Relaxed structures: GeSiO4

Biaxial strain was applied to GeSiO4 in the (001) plane. Positive strain is tensile. Indices refer to the conventional cell of the ordered crystal (Cc). The atoms and the rest of the lattice relaxed, so that the only stress is the imposed one.

GeSiO4 (Cc), -0.8% biaxial strain in the (001) plane, relaxed in PBE (VASP):
{"group": "Cc", "cell": {"a": 5.091, "b": 8.801, "c": 8.544, "beta": 91.7}, "sites": [["Ge", "4a", 0.0761, 0.3738, 0.3376], ["O", "4a", 0.1491, 0.3225, 0.531], ["O", "4a", 0.1523, 0.4329, 0.8231], ["O", "4a", 0.2441, 0.1439, 0.7796], ["O", "4a", 0.2624, 0.2578, 0.2156], ["Si", "4a", 0.0733, 0.2884, 0.7108]]}

GeSiO4 (Cc), -1.6% biaxial strain in the (001) plane, relaxed in PBE (VASP):
{"group": "Cc", "cell": {"a": 5.05, "b": 8.73, "c": 8.559, "beta": 91.93}, "sites": [["Ge", "4a", 0.4237, 0.1246, 0.1617], ["O", "4a", 0.241, 0.2428, 0.2846], ["O", "4a", 0.2583, 0.3608, 0.7218], ["O", "4a", 0.3417, 0.0695, 0.6758], ["O", "4a", 0.3514, 0.1775, 0.9688], ["Si", "4a", 0.4268, 0.2132, 0.7896]]}

GeSiO4 (Cc), -2.4% biaxial strain in the (001) plane, relaxed in PBE (VASP):
{"group": "Cc", "cell": {"a": 5.009, "b": 8.66, "c": 8.578, "beta": 92.11}, "sites": [["Ge", "4a", 0.4235, 0.1235, 0.1611], ["O", "4a", 0.2444, 0.2439, 0.2847], ["O", "4a", 0.2607, 0.3648, 0.7228], ["O", "4a", 0.336, 0.0714, 0.6751], ["O", "4a", 0.3515, 0.1777, 0.9686], ["Si", "4a", 0.4268, 0.2144, 0.7901]]}

GeSiO4 (Cc), -2.4% biaxial strain in the (001) plane, other dimensions held, relaxed in PBE (VASP):
{"group": "Cc", "cell": {"a": 5.009, "b": 8.66, "c": 8.516, "beta": 91.47}, "sites": [["Ge", "4a", 0.4244, 0.1221, 0.1612], ["O", "4a", 0.244, 0.2411, 0.2875], ["O", "4a", 0.2613, 0.3662, 0.7216], ["O", "4a", 0.34, 0.0734, 0.6732], ["O", "4a", 0.3464, 0.1782, 0.969], ["Si", "4a", 0.4266, 0.2161, 0.7898]]}
